Relaxed structures: PbVAsO6

Films of PbVAsO6 with (11-20) faces were cut to different thicknesses. Each has the bulk's composition, and bare surfaces. Indices refer to the conventional cell of the ordered crystal (P312). The in-plane lattice was held at the bulk's, and all atoms relaxed.

PbVAsO6 (P312), relaxed in HSE06:
{"group": "P312", "cell": {"a": 4.947, "c": 5.41}, "sites": [["As", "1f", "2/3", "1/3", 0.5], ["O", "6l", 0.3938, 0.0053, 0.6909], ["Pb", "1a", 0, 0, 0], ["V", "1d", "1/3", "2/3", 0.5]]}

The (11-20) surface of PbVAsO6 (P312), 5.0 Å film, relaxed in HSE06:
18
Lattice="5.4067 0 0 0 8.5704 0 0 0 17.4613" pbc="T T F"
O 3.445 1.824 5.739
O 2.928 5.884 7.082
V 3.363 1.468 7.25
O 4.363 8.327 7.47
O 1.944 0.028 7.732
O 2.073 2.694 7.915
As 3.057 7.301 7.884
Pb 5.093 4.526 7.961
O 4.617 2.23 8.099
O 0.79 6.515 9.362
Pb 0.314 0.241 9.501
O 3.334 6.979 9.547
As 2.349 3.015 9.577
O 3.463 4.313 9.729
O 1.043 4.042 9.992
V 2.044 5.753 10.211
O 2.479 1.598 10.38
O 1.961 6.11 11.722

The (11-20) surface of PbVAsO6 (P312), 5.0 Å film, relaxed in PBEsol:
18
Lattice="5.3177 0 0 0 8.6191 0 0 0 17.4613" pbc="T T F"
O 3.561 1.894 5.794
O 2.924 5.905 7.074
V 3.37 1.472 7.301
O 4.346 8.368 7.47
O 1.912 0.051 7.715
O 2.064 2.73 7.881
Pb 4.997 4.534 7.935
As 3.019 7.339 7.886
O 4.594 2.184 8.272
O 0.724 6.493 9.19
Pb 0.321 0.224 9.526
As 2.299 3.029 9.575
O 3.254 7.04 9.581
O 3.406 4.361 9.746
O 0.972 4.058 9.991
V 1.948 5.781 10.16
O 2.394 1.595 10.388
O 1.757 6.203 11.667

The (11-20) surface of PbVAsO6 (P312), 5.0 Å film, relaxed in r2SCAN:
18
Lattice="5.3652 0 0 0 8.6054 0 0 0 17.4613" pbc="T T F"
O 3.562 1.816 5.743
O 2.879 5.91 7.134
V 3.411 1.466 7.267
O 4.361 8.328 7.51
O 1.926 0.061 7.731
O 2.143 2.753 7.854
Pb 5.047 4.554 7.924
As 3.015 7.343 7.92
O 4.679 2.191 8.164
O 0.686 6.494 9.298
Pb 0.318 0.252 9.538
As 2.35 3.04 9.542
O 3.222 7.055 9.607
O 3.439 4.363 9.731
O 1.004 4.026 9.951
V 1.954 5.769 10.194
O 2.486 1.607 10.327
O 1.804 6.119 11.718

The (11-20) surface of PbVAsO6 (P312), 5.0 Å film, relaxed in r2SCAN+rVV10:
18
Lattice="5.3134 0 0 0 8.5898 0 0 0 17.4613" pbc="T T F"
O 3.582 1.813 5.754
O 2.832 5.892 7.159
V 3.404 1.46 7.274
O 4.331 8.299 7.519
O 1.899 0.075 7.731
O 2.149 2.768 7.837
Pb 5.005 4.551 7.9
As 2.974 7.333 7.932
O 4.667 2.169 8.192
O 0.646 6.463 9.27
As 2.339 3.038 9.529
Pb 0.308 0.256 9.561
O 3.165 7.063 9.624
O 3.415 4.369 9.731
O 0.983 4.004 9.942
V 1.91 5.754 10.188
O 2.482 1.597 10.302
O 1.732 6.108 11.708

The (11-20) surface of PbVAsO6 (P312), 7.5 Å film, relaxed in HSE06:
27
Lattice="5.4067 0 0 0 8.5704 0 0 0 19.9494" pbc="T T F"
O 2.703 2.599 6.333
O 2.569 5.907 6.433
O 3.436 8.438 6.574
Pb 4.15 4.32 6.81
V 2.858 1.361 7.427
As 2.539 7.206 7.501
O 1.505 8.544 7.881
O 4.2 1.699 8.299
O 1.487 6.198 8.774
O 3.723 6.965 8.783
O 1.741 2.202 8.915
O 3.555 4.3 9.117
Pb 0 0.13 9.975
As 2.703 3.066 9.975
V 2.703 5.886 9.975
O 1.852 4.3 10.832
O 3.666 2.202 11.034
O 3.92 6.198 11.175
O 1.684 6.965 11.167
O 1.206 1.699 11.65
O 3.902 8.544 12.069
As 2.868 7.206 12.449
V 2.548 1.361 12.523
Pb 1.257 4.32 13.139
O 1.971 8.438 13.375
O 2.838 5.907 13.516
O 2.704 2.599 13.617

The (11-20) surface of PbVAsO6 (P312), 7.5 Å film, relaxed in PBEsol:
27
Lattice="5.3177 0 0 0 8.6191 0 0 0 19.9494" pbc="T T F"
O 2.692 2.618 6.325
O 2.647 5.943 6.403
O 3.448 8.508 6.594
Pb 4.168 4.307 6.881
V 2.838 1.371 7.436
As 2.537 7.234 7.504
O 1.489 8.594 7.892
O 4.168 1.759 8.361
O 1.462 6.192 8.705
O 3.713 7.006 8.831
O 1.676 2.211 8.888
O 3.547 4.324 9.149
Pb 0 0.181 9.975
As 2.659 3.06 9.975
V 2.659 5.911 9.975
O 1.771 4.324 10.8
O 3.642 2.211 11.061
O 1.605 7.006 11.119
O 3.856 6.192 11.244
O 1.15 1.759 11.589
O 3.829 8.594 12.058
As 2.78 7.234 12.446
V 2.479 1.371 12.514
Pb 1.15 4.307 13.069
O 1.869 8.508 13.355
O 2.671 5.943 13.546
O 2.626 2.618 13.624

The (11-20) surface of PbVAsO6 (P312), 7.5 Å film, relaxed in r2SCAN:
27
Lattice="5.3652 0 0 0 8.6054 0 0 0 19.9494" pbc="T T F"
O 2.724 2.624 6.332
O 2.617 5.925 6.422
O 3.447 8.473 6.574
Pb 4.196 4.329 6.856
V 2.864 1.365 7.424
As 2.533 7.226 7.494
O 1.498 8.578 7.877
O 4.208 1.716 8.327
O 1.466 6.202 8.732
O 3.714 7 8.799
O 1.72 2.214 8.902
O 3.559 4.317 9.133
Pb 0 0.153 9.975
As 2.683 3.076 9.975
V 2.683 5.914 9.975
O 1.806 4.317 10.816
O 3.645 2.214 11.047
O 3.9 6.202 11.217
O 1.651 7 11.15
O 1.157 1.716 11.623
O 3.867 8.578 12.073
V 2.501 1.365 12.525
As 2.832 7.226 12.456
Pb 1.169 4.329 13.093
O 1.918 8.473 13.375
O 2.748 5.925 13.527
O 2.641 2.624 13.618

The (11-20) surface of PbVAsO6 (P312), 7.5 Å film, relaxed in r2SCAN+rVV10:
27
Lattice="5.3134 0 0 0 8.5898 0 0 0 19.9494" pbc="T T F"
O 2.698 2.627 6.339
O 2.62 5.905 6.43
O 3.433 8.46 6.584
Pb 4.199 4.308 6.885
V 2.838 1.366 7.426
As 2.516 7.21 7.495
O 1.474 8.559 7.872
O 4.177 1.73 8.335
O 1.443 6.179 8.723
O 3.687 6.994 8.811
O 1.693 2.21 8.902
O 3.542 4.308 9.144
Pb 0 0.161 9.975
As 2.657 3.069 9.975
V 2.657 5.905 9.975
O 1.772 4.308 10.806
O 3.621 2.21 11.048
O 1.626 6.994 11.138
O 3.87 6.179 11.227
O 1.137 1.73 11.615
O 3.839 8.559 12.078
V 2.475 1.366 12.523
As 2.798 7.21 12.455
Pb 1.114 4.308 13.065
O 1.88 8.46 13.366
O 2.693 5.905 13.52
O 2.615 2.627 13.611

The (11-20) surface of PbVAsO6 (P312), 10.0 Å film, relaxed in HSE06:
36
Lattice="5.4067 0 0 0 8.5704 0 0 0 22.4375" pbc="T T F"
O 3.346 2.565 6.449
O 3.265 6.034 6.442
O 4.202 0.072 7.123
As 3.143 7.342 7.441
Pb 4.715 4.406 7.457
O 1.819 8.44 7.511
V 2.98 1.485 7.585
O 1.598 2.345 8.496
O 1.067 5.97 8.789
O 3.889 1.818 9.019
O 3.525 6.778 9.003
O 3.324 4.261 9.248
Pb 0.269 0.124 9.799
V 2.181 5.704 9.926
As 2.518 2.825 10.006
O 1.47 4.149 10.65
O 1.809 1.501 10.892
O 1.647 7.028 11.047
O 3.759 2.743 11.391
O 3.598 5.786 11.545
O 3.937 8.434 11.788
As 2.889 7.11 12.432
V 3.226 1.419 12.512
Pb 5.138 4.409 12.639
O 2.083 8.546 13.189
O 1.882 2.492 13.434
O 1.518 6.103 13.419
O 4.339 1.685 13.649
O 3.809 6.631 13.941
O 3.587 4.155 14.926
V 2.427 5.77 14.852
Pb 0.692 0.121 14.98
As 2.264 3.057 14.996
O 1.204 4.358 15.315
O 2.142 1.749 15.996
O 2.061 6.85 15.988

The (11-20) surface of PbVAsO6 (P312), 10.0 Å film, relaxed in PBEsol:
36
Lattice="5.3177 0 0 0 8.6191 0 0 0 22.4375" pbc="T T F"
O 3.104 6.043 6.44
O 3.475 2.615 6.52
O 3.98 8.605 7.086
Pb 4.678 4.54 7.395
V 3.04 1.441 7.585
As 2.851 7.255 7.575
O 1.684 8.569 7.639
O 1.591 2.377 8.485
O 1.413 6.17 8.562
O 3.717 6.796 9.023
O 3.851 1.721 9.116
O 3.445 4.271 9.307
Pb 0.248 0.052 9.736
As 2.515 2.83 9.964
V 2.308 5.719 9.971
O 1.447 4.241 10.549
O 1.716 1.56 10.946
O 1.652 7.077 10.991
O 3.666 2.767 11.447
O 3.602 5.869 11.491
O 3.87 8.55 11.888
V 3.01 1.409 12.467
As 2.802 7.139 12.473
Pb 5.069 4.361 12.702
O 1.872 8.58 13.13
O 1.466 6.03 13.321
O 1.601 2.486 13.414
O 3.904 1.861 13.875
O 3.726 6.687 13.952
O 3.634 4.259 14.799
As 2.467 2.945 14.863
V 2.278 5.751 14.853
Pb 0.64 0.231 15.043
O 1.337 4.296 15.351
O 1.843 6.924 15.918
O 2.214 1.734 15.998

The (11-20) surface of PbVAsO6 (P312), 10.0 Å film, relaxed in r2SCAN:
36
Lattice="5.3652 0 0 0 8.6054 0 0 0 22.4375" pbc="T T F"
O 3.362 2.588 6.434
O 3.258 6.048 6.46
O 4.191 0.065 7.124
Pb 4.745 4.42 7.481
As 3.122 7.363 7.454
O 1.796 8.473 7.513
V 2.979 1.491 7.57
O 1.577 2.358 8.48
O 1.035 6.016 8.773
O 3.885 1.83 9.024
O 3.508 6.822 9.031
O 3.313 4.288 9.246
Pb 0.266 0.105 9.761
V 2.155 5.724 9.937
As 2.508 2.834 9.998
O 1.438 4.157 10.644
O 1.803 1.5 10.889
O 1.61 7.065 11.053
O 3.756 2.763 11.385
O 3.563 5.802 11.548
O 3.927 8.459 11.793
As 2.857 7.137 12.44
V 3.21 1.421 12.501
Pb 5.099 4.408 12.676
O 2.052 8.591 13.191
O 1.857 2.519 13.406
O 1.48 6.133 13.413
O 4.331 1.713 13.665
O 3.788 6.661 13.957
O 3.569 4.171 14.925
V 2.386 5.793 14.868
Pb 0.621 0.117 14.956
As 2.244 3.061 14.983
O 1.174 4.367 15.314
O 2.108 1.745 15.977
O 2.003 6.891 16.004
